Relaxed structures: Cs4CdBi2Cl12

In Cs4CdBi2Cl12, every Bi atom was replaced by Sc or In. Each began in the structure of Cs4CdBi2Cl12, and the atoms and the lattice relaxed within its symmetry.

Cs4CdBi2Cl12 (R-3m), relaxed in PBEsol (GPAW):
{"group": "R-3m", "cell": {"a": 7.542, "c": 36.976}, "sites": [["Bi", "6c", 0, 0, 0.2466], ["Cd", "3a", 0, 0, 0], ["Cl", "18h", 0.0046, 0.5023, 0.8747], ["Cl", "18h", 0.0101, 0.505, 0.6263], ["Cs", "6c", 0, 0, 0.1264], ["Cs", "6c", 0, 0, 0.377]]}

Cs4CdBi2Cl12 (R-3m), relaxed in MS0 (VASP):
{"group": "R-3m", "cell": {"a": 7.676, "c": 37.603}, "sites": [["Bi", "6c", 0, 0, 0.2472], ["Cd", "3a", 0, 0, 0], ["Cl", "18h", 0.01, 0.505, 0.8757], ["Cl", "18h", 0.01, 0.505, 0.6263], ["Cs", "6c", 0, 0, 0.1262], ["Cs", "6c", 0, 0, 0.3766]]}

Cs4CdBi2Cl12 (R-3m), relaxed in HSE06 (VASP):
{"group": "R-3m", "cell": {"a": 7.728, "c": 37.754}, "sites": [["Bi", "6c", 0, 0, 0.2479], ["Cd", "3a", 0, 0, 0], ["Cl", "18h", 0.012, 0.506, 0.6264], ["Cl", "18h", 0.0153, 0.5076, 0.8764], ["Cs", "6c", 0, 0, 0.126], ["Cs", "6c", 0, 0, 0.3762]]}

Cs4CdSc2Cl12 (R-3m), relaxed in PBEsol (GPAW):
{"group": "R-3m", "cell": {"a": 7.253, "c": 35.967}, "sites": [["Cd", "3a", 0, 0, 0], ["Cl", "18h", 0.0094, 0.5047, 0.3742], ["Cl", "18h", 0.0125, 0.5062, 0.8791], ["Cs", "6c", 0, 0, 0.1287], ["Cs", "6c", 0, 0, 0.3776], ["Sc", "6c", 0, 0, 0.2478]]}

Cs4CdSc2Cl12 (R-3m), relaxed in MS0 (VASP):
{"group": "R-3m", "cell": {"a": 7.401, "c": 36.786}, "sites": [["Cd", "3a", 0, 0, 0], ["Cl", "18h", 0.0098, 0.5049, 0.3738], ["Cl", "18h", 0.016, 0.508, 0.8802], ["Cs", "6c", 0, 0, 0.1296], ["Cs", "6c", 0, 0, 0.378], ["Sc", "6c", 0, 0, 0.249]]}

Cs4CdIn2Cl12 (R-3m), relaxed in PBEsol (GPAW):
{"group": "R-3m", "cell": {"a": 7.288, "c": 36.046}, "sites": [["Cd", "3a", 0, 0, 0], ["Cl", "18h", 0.0029, 0.5015, 0.8784], ["Cl", "18h", 0.0086, 0.5043, 0.3739], ["Cs", "6c", 0, 0, 0.1284], ["Cs", "6c", 0, 0, 0.3772], ["In", "6c", 0, 0, 0.2465]]}

Cs4CdIn2Cl12 (R-3m), relaxed in MS0 (VASP):
{"group": "R-3m", "cell": {"a": 7.427, "c": 36.83}, "sites": [["Cd", "3a", 0, 0, 0], ["Cl", "18h", 0.0085, 0.5043, 0.8797], ["Cl", "18h", 0.0093, 0.5046, 0.3738], ["Cs", "6c", 0, 0, 0.1288], ["Cs", "6c", 0, 0, 0.3771], ["In", "6c", 0, 0, 0.2475]]}

Cs4CdIn2Cl12 (R-3m), relaxed in HSE06 (VASP):
{"group": "R-3m", "cell": {"a": 7.433, "c": 37.044}, "sites": [["Cd", "3a", 0, 0, 0], ["Cl", "18h", 0.0098, 0.5049, 0.3734], ["Cl", "18h", 0.0101, 0.5051, 0.8807], ["Cs", "6c", 0, 0, 0.1293], ["Cs", "6c", 0, 0, 0.377], ["In", "6c", 0, 0, 0.2484]]}

Cs4CdIn2Cl12 (R-3m), held on the lattice of Cs4CdBi2Cl12, relaxed in r2SCAN (VASP):
{"group": "R-3m", "cell": {"a": 7.628, "c": 37.396}, "sites": [["Cd", "3a", 0, 0, 0], ["Cl", "18h", 0.0095, 0.5047, 0.3725], ["Cl", "18h", 0.017, 0.5085, 0.8825], ["Cs", "6c", 0, 0, 0.1289], ["Cs", "6c", 0, 0, 0.3768], ["In", "6c", 0, 0, 0.2503]]}

Cs4CdIn2Cl12 (R-3m), held on the lattice of Cs4CdBi2Cl12, relaxed in PBEsol (GPAW):
{"group": "R-3m", "cell": {"a": 7.542, "c": 36.976}, "sites": [["Cd", "3a", 0, 0, 0], ["Cl", "18h", 0.0089, 0.5044, 0.3722], ["Cl", "18h", 0.0145, 0.5073, 0.8823], ["Cs", "6c", 0, 0, 0.1291], ["Cs", "6c", 0, 0, 0.3769], ["In", "6c", 0, 0, 0.2503]]}

Cs4CdIn2Cl12 (R-3m), held on the lattice of Cs4CdBi2Cl12, relaxed in MS0 (VASP):
{"group": "R-3m", "cell": {"a": 7.674, "c": 37.61}, "sites": [["Cd", "3a", 0, 0, 0], ["Cl", "18h", 0.0097, 0.5049, 0.3725], ["Cl", "18h", 0.0187, 0.5094, 0.8827], ["Cs", "6c", 0, 0, 0.1289], ["Cs", "6c", 0, 0, 0.3769], ["In", "6c", 0, 0, 0.2503]]}

Cs4CdIn2Cl12 (R-3m), held on the lattice of Cs4CdBi2Cl12, relaxed in HSE06 (VASP):
{"group": "R-3m", "cell": {"a": 7.728, "c": 37.775}, "sites": [["Cd", "3a", 0, 0, 0], ["Cl", "18h", 0.0108, 0.5054, 0.3717], ["Cl", "18h", 0.0222, 0.5111, 0.8843], ["Cs", "6c", 0, 0, 0.1292], ["Cs", "6c", 0, 0, 0.3769], ["In", "6c", 0, 0, 0.2518]]}
